Crystal record: Cu3AgPb2Te6 (P1)

Cu3AgPb2Te6 was derived from Cu2SnTe3 (Imm2) by replacing Sn by Pb, then replacing 25% of the Cu by Ag in an ordered pattern.

How was it computed?
The DFT code relaxed the cell in PBEsol, with the DFT code's soft PAW datasets, plane waves to 420 eV, Gaussian smearing of 0.1 eV. That geometry also served for the hybrid HSE06. A copy was also relaxed with the machine-learned potential PET-MAD-S 1.6.

Computing times, on virtual CPUs of a shared AMD EPYC server
Method | k-points | One run
PBEsol | 5×5×5 | 2.3 min on 2 CPUs
r2SCAN | 5×5×5 | 2.2 min on 2 CPUs
HSE06 | 5×5×5 | 2.8 min on 12 CPUs
PET-MAD-S 1.6 | n/a | under 1 s on 1 CPU
One run is the wall time to compute the 12-atom cell from scratch, at fixed geometry with those k-points, plus any analysis of its bands, orbitals and charges, which differs between methods.

HSE06 tends to make a metal's bands too wide and its moments too large, so a GGA is often nearer to measurement. The density of states is a broadened average over interpolated bands, and can be 20% or more from the value at the Fermi level itself.

Where are the atoms?
The crystal is triclinic (P1). Its primitive cell in fractional coordinates:
a, b, c = 7.562, 7.566, 7.667 Å; α, β, γ = 60.27°, 99.58°, 109.16°
Ag 0.9999 0.3263 0.3402
Cu 0.5036 0.8253 0.344
Cu 0.5016 0.1682 0.6654
Cu 0.9983 0.6715 0.6505
Pb 0.0098 0.9867 0.0003
Pb 0.5198 0.4911 0.9966
Te 0.1073 0.4053 0.9789
Te 0.5992 0.902 0.0048
Te 0.1487 0.0263 0.6455
Te 0.6449 0.5437 0.6209
Te 0.1498 0.6888 0.3714
Te 0.6225 0.1595 0.3817

What does the calculation predict?
Property | PBEsol | HSE06 | PET-MAD-S 1.6
Formation energy (eV/atom) | −0.032 | n/a | −0.141
Volume per atom (Å³) | 29.98 | n/a | 31.14
Bulk modulus (GPa) | n/a | n/a | 43
Density of states within 0.4 eV of E_F (states/eV per atom) | 0.52 | 0.32 | n/a

It has no band gap in PBEsol, and the states at the Fermi level are mainly Te p. It has none in HSE06 either.

What is known of its stability?
At 0 K, PET-MAD-S 1.6 finds no imaginary vibration at the zone centre.